Relaxed structures: AuCu3

A uniaxial stress strained AuCu3 along [001]. Positive strain is tensile. The atoms and the rest of the lattice relaxed, so that the only stress is the imposed one.

AuCu3 (I4/mmm), relaxed in optB86b-vdW (VASP):
{"group": "I4/mmm", "cell": {"a": 3.754, "c": 7.502}, "sites": [["Au", "2b", 0, 0, 0.5], ["Cu", "2a", 0, 0, 0], ["Cu", "4d", 0, 0.5, 0.25]]}

AuCu3 (I4/mmm), +1.5% uniaxial strain along [001], relaxed in r2SCAN (VASP):
{"group": "I4/mmm", "cell": {"a": 3.72, "c": 7.581}, "sites": [["Au", "2b", 0, 0, 0.5], ["Cu", "2a", 0, 0, 0], ["Cu", "4d", 0, 0.5, 0.25]]}

AuCu3 (I4/mmm), +1.5% uniaxial strain along [001], relaxed in PBEsol (Quantum ESPRESSO):
{"group": "I4/mmm", "cell": {"a": 3.691, "c": 7.527}, "sites": [["Au", "2b", 0, 0, 0.5], ["Cu", "2a", 0, 0, 0], ["Cu", "4d", 0, 0.5, 0.25]]}

AuCu3 (I4/mmm), +3% uniaxial strain along [001], relaxed in r2SCAN (VASP):
{"group": "I4/mmm", "cell": {"a": 3.698, "c": 7.693}, "sites": [["Au", "2b", 0, 0, 0.5], ["Cu", "2a", 0, 0, 0], ["Cu", "4d", 0, 0.5, 0.25]]}

AuCu3 (I4/mmm), +3% uniaxial strain along [001], relaxed in PBEsol (Quantum ESPRESSO):
{"group": "I4/mmm", "cell": {"a": 3.67, "c": 7.638}, "sites": [["Au", "2b", 0, 0, 0.5], ["Cu", "2a", 0, 0, 0], ["Cu", "4d", 0, 0.5, 0.25]]}

AuCu3 (I4/mmm), +4.5% uniaxial strain along [001], relaxed in r2SCAN (VASP):
{"group": "I4/mmm", "cell": {"a": 3.678, "c": 7.805}, "sites": [["Au", "2b", 0, 0, 0.5], ["Cu", "2a", 0, 0, 0], ["Cu", "4d", 0, 0.5, 0.25]]}

AuCu3 (I4/mmm), +4.5% uniaxial strain along [001], relaxed in PBEsol (Quantum ESPRESSO):
{"group": "I4/mmm", "cell": {"a": 3.649, "c": 7.749}, "sites": [["Au", "2b", 0, 0, 0.5], ["Cu", "2a", 0, 0, 0], ["Cu", "4d", 0, 0.5, 0.25]]}

AuCu3 (I4/mmm), +4.5% uniaxial strain along [001], relaxed in optB86b-vdW (VASP):
{"group": "I4/mmm", "cell": {"a": 3.69, "c": 7.839}, "sites": [["Au", "2b", 0, 0, 0.5], ["Cu", "2a", 0, 0, 0], ["Cu", "4d", 0, 0.5, 0.25]]}

AuCu3 (I4/mmm), +4.5% uniaxial strain along [001], other dimensions held, relaxed in r2SCAN (VASP):
{"group": "I4/mmm", "cell": {"a": 3.742, "c": 7.805}, "sites": [["Au", "2b", 0, 0, 0.5], ["Cu", "2a", 0, 0, 0], ["Cu", "4d", 0, 0.5, 0.25]]}

AuCu3 (I4/mmm), +4.5% uniaxial strain along [001], other dimensions held, relaxed in PBEsol (Quantum ESPRESSO):
{"group": "I4/mmm", "cell": {"a": 3.713, "c": 7.749}, "sites": [["Au", "2b", 0, 0, 0.5], ["Cu", "2a", 0, 0, 0], ["Cu", "4d", 0, 0.5, 0.25]]}
